Relaxed structures: TiMoN2

Biaxial strain was applied to TiMoN2 in the (10-10) plane. Positive strain is tensile. The atoms and the rest of the lattice relaxed, so that the only stress is the imposed one.

TiMoN2 (P3m1), -1.5% biaxial strain in the (10-10) plane, relaxed in PBEsol (Quantum ESPRESSO):
{"group": "Cm", "cell": {"a": 4.976, "b": 2.8, "c": 16.237, "beta": 90.03}, "sites": [["Mo", "2a", 0.0001, 0, 0.8369], ["Mo", "2a", 0.0008, 0, 0.3312], ["Mo", "2a", 0.4995, 0.5, 0.6657], ["N", "2a", 0.1688, 0.5, 0.5792], ["N", "2a", 0.1695, 0.5, 0.9231], ["N", "2a", 0.1705, 0.5, 0.2447], ["N", "2a", 0.3293, 0, 0.7514], ["N", "2a", 0.3304, 0, 0.4174], ["N", "2a", 0.3309, 0, 0.0841], ["Ti", "2a", 0, 0, 0.0031], ["Ti", "2a", 0.0005, 0, 0.1646], ["Ti", "2a", 0.4998, 0.5, 0.4987]]}

TiMoN2 (P3m1), -3% biaxial strain in the (10-10) plane, relaxed in PBEsol (Quantum ESPRESSO):
{"group": "Cm", "cell": {"a": 5.037, "b": 2.757, "c": 15.99, "beta": 90.07}, "sites": [["Mo", "2a", 0.0001, 0, 0.8371], ["Mo", "2a", 0.0019, 0, 0.331], ["Mo", "2a", 0.4988, 0.5, 0.6657], ["N", "2a", 0.1715, 0.5, 0.5791], ["N", "2a", 0.1728, 0.5, 0.9235], ["N", "2a", 0.1749, 0.5, 0.2443], ["N", "2a", 0.3247, 0, 0.7516], ["N", "2a", 0.327, 0, 0.4174], ["N", "2a", 0.3277, 0, 0.0841], ["Ti", "2a", 0.001, 0, 0.1644], ["Ti", "2a", 0.4997, 0.5, 0.4986], ["Ti", "2a", 0.5, 0.5, 0.0033]]}

TiMoN2 (P3m1), -4.5% biaxial strain in the (10-10) plane, relaxed in PBEsol (Quantum ESPRESSO):
{"group": "Cm", "cell": {"a": 5.109, "b": 2.715, "c": 15.742, "beta": 90.11}, "sites": [["Mo", "2a", 0.0028, 0, 0.3308], ["Mo", "2a", 0.498, 0.5, 0.6657], ["Mo", "2a", 0.4998, 0.5, 0.8373], ["N", "2a", 0.1751, 0.5, 0.579], ["N", "2a", 0.1764, 0.5, 0.9238], ["N", "2a", 0.1796, 0.5, 0.2438], ["N", "2a", 0.3199, 0, 0.7518], ["N", "2a", 0.3235, 0, 0.4174], ["N", "2a", 0.3239, 0, 0.0841], ["Ti", "2a", 0.0015, 0, 0.1642], ["Ti", "2a", 0.4996, 0.5, 0.4985], ["Ti", "2a", 0.4999, 0.5, 0.0036]]}

TiMoN2 (P3m1), -4.5% biaxial strain in the (10-10) plane, other dimensions held, relaxed in PBEsol (Quantum ESPRESSO):
{"group": "Cm", "cell": {"a": 4.923, "b": 2.715, "c": 15.742, "beta": 90.0}, "sites": [["Mo", "2a", 0, 0, 0.8374], ["Mo", "2a", 0.0015, 0, 0.3309], ["Mo", "2a", 0.4992, 0.5, 0.6655], ["N", "2a", 0.1718, 0.5, 0.5787], ["N", "2a", 0.1725, 0.5, 0.9239], ["N", "2a", 0.1744, 0.5, 0.244], ["N", "2a", 0.3255, 0, 0.7516], ["N", "2a", 0.3272, 0, 0.4175], ["N", "2a", 0.3276, 0, 0.0842], ["Ti", "2a", 0.0008, 0, 0.1643], ["Ti", "2a", 0.4997, 0.5, 0.0036], ["Ti", "2a", 0.4998, 0.5, 0.4984]]}
